Relaxed structures: Zr4CoAu

Shear strain was applied to Zr4CoAu between [100] and [001]. The strain is the decrease of the right angle between them, in hundredths of a radian. Only the atoms relaxed in the strained cells.

Zr4CoAu (I422), +1.2% shear strain between [100] and [001], relaxed in PBE (VASP):
{"group": "C2", "cell": {"a": 8.497, "b": 6.672, "c": 5.342, "beta": 128.26}, "sites": [["Au", "2a", 0, 0.0007, 0], ["Co", "2b", 0, 0.9999, 0.5], ["Zr", "4c", 0.159, 0.6596, 0.9096], ["Zr", "4c", 0.1605, 0.3401, 0.411]]}

Zr4CoAu (I422), +2.4% shear strain between [100] and [001], relaxed in PBE (VASP):
{"group": "C2", "cell": {"a": 8.447, "b": 6.672, "c": 5.343, "beta": 127.84}, "sites": [["Au", "2a", 0, 0.0015, 0], ["Co", "2b", 0, 0.9998, 0.5], ["Zr", "4c", 0.1582, 0.6595, 0.9093], ["Zr", "4c", 0.1612, 0.3399, 0.4123]]}

Zr4CoAu (I422), +3.6% shear strain between [100] and [001], relaxed in PBE (VASP):
{"group": "C2", "cell": {"a": 8.397, "b": 6.672, "c": 5.343, "beta": 127.42}, "sites": [["Au", "2a", 0, 0.0023, 0], ["Co", "2b", 0, 0.9997, 0.5], ["Zr", "4c", 0.1573, 0.6593, 0.909], ["Zr", "4c", 0.1617, 0.3397, 0.4135]]}
